ZrVCr4 (F-43m)

ZrVCr4 was modelled from NbCr2 (Fd-3m) by replacing Nb by Zr, then replacing 50% of the Zr by V in an ordered pattern.

Method
Structure relaxed by r2SCAN in our DFT code. Relaxed separately: the hybrid HSE06 (our DFT code) and PBEsol (our DFT code).

Computing times, on virtual CPUs of a shared AMD EPYC server
Method | k-points | One run
r2SCAN (our DFT code) | 9×9×9 | 33 s on 1 CPU
r2SCAN (VASP) | 9×9×9 | not given
PBEsol (our DFT code) | 9×9×9 | 17 s on 1 CPU
r2SCAN+rVV10 (our DFT code) | 9×9×9 | 18 s on 1 CPU
mBEEF (VASP) | 9×9×9 | not given
HSE06 (our DFT code) | 7×7×7 | 31 s on 4 CPUs
HSE03 (our DFT code) | 7×7×7 | 38 s on 4 CPUs
RPA@r2SCAN (VASP) | n/a | not given
One run is the wall time to compute the 6-atom cell from scratch, at fixed geometry with those k-points, plus any analysis of its bands, orbitals and charges, which differs between methods. The RPA's time for a cell covers about twenty starts of its program, on the primitive cell and several k-meshes, which count as one run.

The properties listed below are for a state with no moment on Cr. HSE06 tends to make a metal's bands too wide and its moments too large, so a GGA is often nearer to measurement. The density of states is a broadened average over interpolated bands, and can be 20% or more from the value at the Fermi level itself.

Properties
Property | Method and value
Formation energy (eV/atom) | r2SCAN gives 0.227, HSE06 gives 0.785, PBEsol gives 0.029
Volume per atom (Å³) | r2SCAN gives 13.67, HSE06 gives 13.37, PBEsol gives 13.40
Bulk modulus (GPa) | HSE06 gives 233, PBEsol gives 217
Density of states within 0.4 eV of E_F (states/eV per atom) | r2SCAN gives 0.76, HSE06 gives 0.45, PBEsol gives 0.89
Shear modulus (GPa) | HSE06 gives 64, PBEsol gives 71
Debye temperature from elasticity (K) | HSE06 gives 419, PBEsol gives 442

It has no band gap in r2SCAN, and the states at the Fermi level are mainly Cr d. It has none in HSE06 or HSE03 either. The machine-learned potential MACE-MPA-0 disagrees on the shear modulus, giving 38 GPa.

Stability
At 0 K, r2SCAN finds no imaginary vibration at the zone centre. In r2SCAN it is unstable against its elements. The RPA's numerical error is about 5 meV per atom in a crystal with a clear gap and 15 in one without, or at times three times that, so it doesn't resolve smaller differences. Its formation energies count from magnetic elements whose own energies can be 0.1 to 0.2 eV per atom off. In RPA@r2SCAN (VASP), at the r2SCAN geometry, this crystal's formation energy from the elements is −0.008 eV/atom, and its energy of mixing from ZrCr2 and VCr2 in the Fd-3m structure is 6.4 meV/atom.

Structure
The crystal is cubic, F-43m (No. 216), with a = 6.897 Å. Its sites are Cr 16e (0.125, 0.125, 0.875); V 4c (1/4, 1/4, 1/4); Zr 4b (0, 0, 1/2).